Relaxed structures: Sc2ZrO

Superlattices of Sc2ZrO and Sc2TiO were built with (0001) interfaces. Each has n planes of Zr and then n of Ti, and n was varied. Indices refer to the conventional cell of the ordered crystal (P63/mmc). Each stands free: its atoms and lattice relaxed, so the two kinds of layer share one in-plane lattice. The two pure crystals are given unstrained, in the same structure.

Sc2ZrO (P63/mmc), relaxed in r2SCAN (VASP):
{"group": "P6_3/mmc", "cell": {"a": 3.194, "c": 15.831}, "sites": [["O", "2a", 0, 0, 0], ["Sc", "4f", "1/3", "2/3", 0.5821], ["Zr", "2c", "1/3", "2/3", 0.25]]}

Sc4ZrTiO2 (P-6m2), 1 + 1 superlattice, relaxed in PBEsol (GPAW):
{"group": "P-6m2", "cell": {"a": 3.121, "c": 15.302}, "sites": [["O", "2i", "2/3", "1/3", 0.2439], ["Sc", "2g", 0, 0, 0.3267], ["Sc", "2h", "1/3", "2/3", 0.1578], ["Ti", "1a", 0, 0, 0], ["Zr", "1d", "1/3", "2/3", 0.5]]}

Sc4ZrTiO2 (P-3m1), 2 + 2 superlattice, relaxed in PBEsol (GPAW):
{"group": "P-3m1", "cell": {"a": 3.12, "c": 30.625}, "sites": [["O", "1a", 0, 0, 0], ["O", "1b", 0, 0, 0.5], ["O", "2c", 0, 0, 0.2434], ["Sc", "2d", "1/3", "2/3", 0.0428], ["Sc", "2d", "1/3", "2/3", 0.2005], ["Sc", "2d", "1/3", "2/3", 0.5416], ["Sc", "2d", "1/3", "2/3", 0.7152], ["Ti", "2d", "1/3", "2/3", 0.8786], ["Zr", "2d", "1/3", "2/3", 0.3714]]}
